Relaxed structures: RuRhNiAl3

The amount of Pb in RuRhNiAl3 was varied, by putting it in place of one Al atom (next to 6 Al, 4 Ni and 4 Ru) in cells of 24 and 12 atoms. In each cell the atoms and the lattice relaxed.

RuRhNiAl3 (P4mm), relaxed in r2SCAN (our DFT code):
{"group": "P4mm", "cell": {"a": 2.978, "c": 8.646}, "sites": [["Al", "1a", 0, 0, 0.0015], ["Al", "1a", 0, 0, 0.326], ["Al", "1a", 0, 0, 0.6733], ["Ni", "1b", 0.5, 0.5, 0.1673], ["Rh", "1b", 0.5, 0.5, 0.4922], ["Ru", "1b", 0.5, 0.5, 0.8398]]}

RuRhNiAl3 (P4mm), relaxed in N12 (VASP):
{"group": "P4mm", "cell": {"a": 2.959, "c": 8.662}, "sites": [["Al", "1a", 0, 0, 0.0032], ["Al", "1a", 0, 0, 0.325], ["Al", "1a", 0, 0, 0.6722], ["Ni", "1b", 0.5, 0.5, 0.1668], ["Rh", "1b", 0.5, 0.5, 0.4934], ["Ru", "1b", 0.5, 0.5, 0.8393]]}

RuRhNiAl3 (P4mm), relaxed in LDA (VASP):
{"group": "P4mm", "cell": {"a": 2.953, "c": 8.583}, "sites": [["Al", "1a", 0, 0, 0.0032], ["Al", "1a", 0, 0, 0.3252], ["Al", "1a", 0, 0, 0.6722], ["Ni", "1b", 0.5, 0.5, 0.1674], ["Rh", "1b", 0.5, 0.5, 0.4921], ["Ru", "1b", 0.5, 0.5, 0.84]]}

RuRhNiAl3 (P4mm), relaxed in HSE06 (our DFT code):
{"group": "P4mm", "cell": {"a": 2.975, "c": 8.61}, "sites": [["Al", "1a", 0, 0, 0.3262], ["Al", "1a", 0, 0, 0.6748], ["Al", "1a", 0, 0, 0.9997], ["Ni", "1b", 0.5, 0.5, 0.1677], ["Rh", "1b", 0.5, 0.5, 0.4919], ["Ru", "1b", 0.5, 0.5, 0.8397]]}

Pb substituting for Al (next to 6 Al, 4 Ni and 4 Ru) in RuRhNiAl3 (P4mm), 8.33% Pb, relaxed in r2SCAN (our DFT code):
{"group": "I4mm", "cell": {"a": 6.028, "c": 17.419}, "sites": [["Al", "2a", 0, 0, 0.1686], ["Al", "2a", 0, 0, 0.3359], ["Al", "2a", 0, 0, 0.4979], ["Al", "2a", 0, 0, 0.6657], ["Al", "2a", 0, 0, 0.8342], ["Al", "4b", 0, 0.5, 0.1624], ["Al", "4b", 0, 0.5, 0.3355], ["Al", "4b", 0, 0.5, 0.4991], ["Ni", "8c", 0.2332, 0.2332, 0.5853], ["Pb", "2a", 0, 0, 0.0099], ["Rh", "8c", 0.25, 0.25, 0.746], ["Ru", "8c", 0.2481, 0.2481, 0.4172]]}

Pb substituting for Al (next to 6 Al, 4 Ni and 4 Ru) in RuRhNiAl3 (P4mm), 8.33% Pb, relaxed in PBEsol (GPAW):
{"group": "I4mm", "cell": {"a": 6.028, "c": 17.416}, "sites": [["Al", "2a", 0, 0, 0.168], ["Al", "2a", 0, 0, 0.3357], ["Al", "2a", 0, 0, 0.4983], ["Al", "2a", 0, 0, 0.6656], ["Al", "2a", 0, 0, 0.8342], ["Al", "4b", 0, 0.5, 0.1622], ["Al", "4b", 0, 0.5, 0.3354], ["Al", "4b", 0, 0.5, 0.4996], ["Ni", "8c", 0.2333, 0.2333, 0.5851], ["Pb", "2a", 0, 0, 0.0098], ["Rh", "8c", 0.2499, 0.2499, 0.2461], ["Ru", "8c", 0.2482, 0.2482, 0.4173]]}

Pb substituting for Al (next to 6 Al, 4 Ni and 4 Ru) in RuRhNiAl3 (P4mm), 8.33% Pb, relaxed in N12 (VASP):
{"group": "I4mm", "cell": {"a": 6.013, "c": 17.375}, "sites": [["Al", "2a", 0, 0, 0.1698], ["Al", "2a", 0, 0, 0.3363], ["Al", "2a", 0, 0, 0.4974], ["Al", "2a", 0, 0, 0.666], ["Al", "2a", 0, 0, 0.8333], ["Al", "4b", 0, 0.5, 0.1624], ["Al", "4b", 0, 0.5, 0.3353], ["Al", "4b", 0, 0.5, 0.4998], ["Ni", "8c", 0.2312, 0.2312, 0.5847], ["Pb", "2a", 0, 0, 0.0111], ["Rh", "8c", 0.2494, 0.2494, 0.2459], ["Ru", "8c", 0.2488, 0.2488, 0.4171]]}

Pb substituting for Al (next to 6 Al, 4 Ni and 4 Ru) in RuRhNiAl3 (P4mm), 8.33% Pb, relaxed in LDA (VASP):
{"group": "I4mm", "cell": {"a": 5.979, "c": 17.273}, "sites": [["Al", "2a", 0, 0, 0.1686], ["Al", "2a", 0, 0, 0.3356], ["Al", "2a", 0, 0, 0.4986], ["Al", "2a", 0, 0, 0.6654], ["Al", "2a", 0, 0, 0.8339], ["Al", "4b", 0, 0.5, 0.1619], ["Al", "4b", 0, 0.5, 0.3352], ["Al", "4b", 0, 0.5, 0.4999], ["Ni", "8c", 0.2328, 0.2328, 0.5852], ["Pb", "2a", 0, 0, 0.0099], ["Rh", "8c", 0.25, 0.25, 0.746], ["Ru", "8c", 0.2483, 0.2483, 0.4173]]}

Pb substituting for Al (next to 6 Al, 4 Ni and 4 Ru) in RuRhNiAl3 (P4mm), 8.33% Pb, relaxed in HSE06 (our DFT code):
{"group": "I4mm", "cell": {"a": 6.014, "c": 17.379}, "sites": [["Al", "2a", 0, 0, 0.1693], ["Al", "2a", 0, 0, 0.3365], ["Al", "2a", 0, 0, 0.4973], ["Al", "2a", 0, 0, 0.6656], ["Al", "2a", 0, 0, 0.8349], ["Al", "4b", 0, 0.5, 0.1632], ["Al", "4b", 0, 0.5, 0.3359], ["Al", "4b", 0, 0.5, 0.4978], ["Ni", "8c", 0.2342, 0.2342, 0.5853], ["Pb", "2a", 0, 0, 0.0095], ["Rh", "8c", 0.2497, 0.2497, 0.7458], ["Ru", "8c", 0.2481, 0.2481, 0.4172]]}

Pb substituting for Al (next to 6 Al, 4 Ni and 4 Ru) in RuRhNiAl3 (P4mm), 16.7% Pb, relaxed in r2SCAN (our DFT code):
12
Lattice="-3.0334 3.0334 0 -3.0334 -3.0334 0 3.0334 0 8.8678" pbc="T T T"
Pb 0 0 0.111
Ni -1.517 -1.517 1.595
Ni -1.517 1.517 1.595
Al -3.033 0 2.905
Al 0 0 3
Rh -1.517 -1.517 4.366
Rh -1.517 1.517 4.366
Al -3.033 0 5.879
Al 0 0 5.922
Ru -1.517 -1.517 7.33
Ru -1.517 1.517 7.33
Al 0 0 8.806

Pb substituting for Al (next to 6 Al, 4 Ni and 4 Ru) in RuRhNiAl3 (P4mm), 16.7% Pb, relaxed in PBEsol (GPAW):
12
Lattice="-3.0296 3.0296 0 -3.0296 -3.0296 0 3.0296 0 8.8729" pbc="T T T"
Pb 0 0 0.108
Ni -1.515 -1.515 1.593
Ni -1.515 1.515 1.593
Al -3.03 0 2.904
Al 0 0 2.994
Rh -1.515 -1.515 4.372
Rh -1.515 1.515 4.372
Al -3.03 0 5.883
Al 0 0 5.925
Ru -1.515 -1.515 7.336
Ru -1.515 1.515 7.336
Al 0 0 8.822

Pb substituting for Al (next to 6 Al, 4 Ni and 4 Ru) in RuRhNiAl3 (P4mm), 16.7% Pb, relaxed in N12 (VASP):
12
Lattice="-2.9972 2.9972 0 -2.9972 -2.9972 0 2.9972 0 9.0025" pbc="T T T"
Pb 0 0 0.118
Ni -1.499 -1.499 1.631
Ni -1.499 1.499 1.631
Al -2.997 0 2.951
Al 0 0 3.045
Rh -1.499 -1.499 4.455
Rh -1.499 1.499 4.455
Al -2.997 0 5.952
Al 0 0 6.001
Ru -1.499 -1.499 7.426
Ru -1.499 1.499 7.426
Al 0 0 8.924

Pb substituting for Al (next to 6 Al, 4 Ni and 4 Ru) in RuRhNiAl3 (P4mm), 16.7% Pb, relaxed in LDA (VASP):
12
Lattice="-3.0071 3.0071 0 -3.0071 -3.0071 0 3.0071 0 8.7966" pbc="T T T"
Pb 0 0 0.108
Ni -1.504 -1.504 1.583
Ni -1.504 1.504 1.583
Al -3.007 0 2.874
Al 0 0 2.973
Rh -1.504 -1.504 4.332
Rh -1.504 1.504 4.332
Al -3.007 0 5.827
Al 0 0 5.872
Ru -1.504 -1.504 7.273
Ru -1.504 1.504 7.273
Al 0 0 8.748

Pb substituting for Al (next to 6 Al, 4 Ni and 4 Ru) in RuRhNiAl3 (P4mm), 16.7% Pb, relaxed in HSE06 (our DFT code):
12
Lattice="-3.0276 3.0276 0 -3.0276 -3.0276 0 3.0276 0 8.83" pbc="T T T"
Pb 0 0 0.109
Ni -1.514 -1.514 1.582
Ni -1.514 1.514 1.582
Al -3.028 0 2.897
Al 0 0 2.99
Rh -1.514 -1.514 4.345
Rh -1.514 1.514 4.345
Al -3.028 0 5.87
Al 0 0 5.905
Ru -1.514 -1.514 7.304
Ru -1.514 1.514 7.304
Al 0 0 8.746
